Relaxed structures: Si2CGe

In Si2CGe at 8 GPa, every Si atom was replaced by Sn or Pb. Each began in the structure of Si2CGe, and the atoms and the lattice relaxed at 8 GPa within its symmetry.

Si2CGe (P3m1), at 8 GPa, relaxed in LDA (Quantum ESPRESSO):
{"group": "P3m1", "cell": {"a": 3.309, "c": 11.633}, "sites": [["C", "1a", 0, 0, 0.1651], ["C", "1c", "2/3", "1/3", 0.959], ["Ge", "1a", 0, 0, 0.7009], ["Ge", "1c", "2/3", "1/3", 0.4074], ["Si", "1a", 0, 0, 0.0041], ["Si", "1a", 0, 0, 0.5064], ["Si", "1c", "2/3", "1/3", 0.208], ["Si", "1c", "2/3", "1/3", 0.7992]]}

Sn2CGe (P3m1), at 8 GPa, relaxed in LDA (Quantum ESPRESSO):
{"group": "P3m1", "cell": {"a": 3.366, "c": 15.19}, "sites": [["C", "1a", 0, 0, 0.1549], ["C", "1c", "2/3", "1/3", 0.9645], ["Ge", "1a", 0, 0, 0.6944], ["Ge", "1c", "2/3", "1/3", 0.3774], ["Sn", "1a", 0, 0, 0.0154], ["Sn", "1a", 0, 0, 0.5118], ["Sn", "1c", "2/3", "1/3", 0.2072], ["Sn", "1c", "2/3", "1/3", 0.8245]]}

Pb2CGe (P3m1), at 8 GPa, relaxed in LDA (Quantum ESPRESSO):
{"group": "P3m1", "cell": {"a": 3.472, "c": 15.725}, "sites": [["C", "1a", 0, 0, 0.155], ["C", "1c", "2/3", "1/3", 0.9616], ["Ge", "1a", 0, 0, 0.6939], ["Ge", "1c", "2/3", "1/3", 0.3794], ["Pb", "1a", 0, 0, 0.0155], ["Pb", "1a", 0, 0, 0.5127], ["Pb", "1c", "2/3", "1/3", 0.2104], ["Pb", "1c", "2/3", "1/3", 0.8215]]}
